Relaxed structures: GeSi5N8

One point defect at a time was put into GeSi5N8: N vacancy (next to 1 Ge and 2 Si); Ge-on-Si antisite (site 1 of 2); H interstitial. The perfect cell has 28 atoms. Its lattice was held, and the atoms relaxed.

A neutral Ge-on-Si antisite (site 1 of 2) in GeSi5N8 (I-4), 28-atom cell, relaxed in PBE (Quantum ESPRESSO):
28
Lattice="-6.5394 0 0 0 -6.5394 0 0 0 6.5885" pbc="T T T"
N -3.13 -5.155 0.625
N -3.483 -1.46 0.632
Ge -1.634 -4.058 0.806
Si -4.906 -2.498 0.813
N -0.149 -5.101 1.074
N -6.319 -1.516 1.072
Si -3.28 -0.027 1.653
N -4.748 -3.497 2.234
N -1.783 -3.003 2.302
Si -5.719 -4.917 2.491
Si -0.785 -1.61 2.495
N -4.698 -6.338 2.673
N -1.832 -0.194 2.662
Ge -3.279 -3.257 3.327
N -0.206 -4.705 3.916
N -6.312 -1.816 3.917
Si -1.636 -5.73 4.105
Si -4.903 -0.789 4.105
N -3.054 -4.757 4.378
N -3.503 -1.764 4.372
Si -6.53 -3.255 4.91
N -5.062 -6.328 5.507
N -1.492 -0.198 5.52
Si -4.091 -4.92 5.771
Si -2.486 -1.603 5.766
N -5.112 -3.486 5.948
N -1.429 -2.997 5.879
Ge -6.531 -0.033 6.583

A neutral H interstitial in GeSi5N8 (I-4), 28-atom cell, relaxed in PBE (Quantum ESPRESSO):
29
Lattice="-6.5394 0 0 0 -6.5394 0 0 0 6.5885" pbc="T T T"
Ge -0.023 -0.026 0.068
N -3.073 -5.132 0.648
N -3.515 -1.455 0.678
Si -1.659 -4.082 0.821
Si -4.926 -2.519 0.817
N -0.28 -5.083 1.095
N -6.327 -1.535 1.08
Si -3.31 -0.005 1.663
N -4.808 -3.551 2.184
N -1.782 -3.091 2.223
Si -5.799 -4.913 2.481
Si -0.784 -1.713 2.479
N -4.762 -6.34 2.667
N -1.856 -0.284 2.698
Ge -3.314 -3.382 3.344
H -2.825 -1.107 3.719
N -0.24 -4.731 3.943
N -6.332 -1.851 3.939
Si -1.628 -5.792 4.159
Si -4.994 -0.719 4.154
N -3.091 -4.956 4.385
N -3.476 -1.536 4.431
Si -0.015 -3.288 4.948
N -5.13 -6.304 5.581
N -1.457 -0.266 5.565
Si -4.077 -4.953 5.797
N -5.074 -3.476 5.919
Si -2.472 -1.62 5.876
N -1.479 -3.084 5.951
